Relaxed structures: TiNiSi2

Biaxial strain was applied to TiNiSi2 in the (001) plane. Positive strain is tensile. Indices refer to the conventional cell of the ordered crystal (Pmn21). The atoms and the rest of the lattice relaxed, so that the only stress is the imposed one.

TiNiSi2 (Pmn21), -0.8% biaxial strain in the (001) plane, relaxed in PBEsol (VASP):
{"group": "Pmn2_1", "cell": {"a": 3.754, "b": 5.39, "c": 4.968}, "sites": [["Ni", "2a", 0, 0.6047, 0.1337], ["Si", "2a", 0, 0.2272, 0.856], ["Si", "2a", 0, 0.6506, 0.6453], ["Ti", "2a", 0, 0.0927, 0.365]]}

TiNiSi2 (Pmn21), +0.8% biaxial strain in the (001) plane, relaxed in PBEsol (VASP):
{"group": "Pmn2_1", "cell": {"a": 3.814, "b": 5.477, "c": 4.915}, "sites": [["Ni", "2a", 0, 0.6024, 0.135], ["Si", "2a", 0, 0.2282, 0.8553], ["Si", "2a", 0, 0.6514, 0.6459], ["Ti", "2a", 0, 0.0901, 0.3638]]}

TiNiSi2 (Pmn21), +1.6% biaxial strain in the (001) plane, relaxed in PBEsol (VASP):
{"group": "Pmn2_1", "cell": {"a": 3.845, "b": 5.52, "c": 4.891}, "sites": [["Ni", "2a", 0, 0.6012, 0.1354], ["Si", "2a", 0, 0.2291, 0.8551], ["Si", "2a", 0, 0.6522, 0.6462], ["Ti", "2a", 0, 0.0885, 0.3633]]}

TiNiSi2 (Pmn21), +1.6% biaxial strain in the (001) plane, other dimensions held, relaxed in PBEsol (VASP):
{"group": "Pmn2_1", "cell": {"a": 3.845, "b": 5.52, "c": 4.94}, "sites": [["Ni", "2a", 0, 0.6013, 0.1356], ["Si", "2a", 0, 0.229, 0.8549], ["Si", "2a", 0, 0.6515, 0.6464], ["Ti", "2a", 0, 0.0895, 0.3632]]}
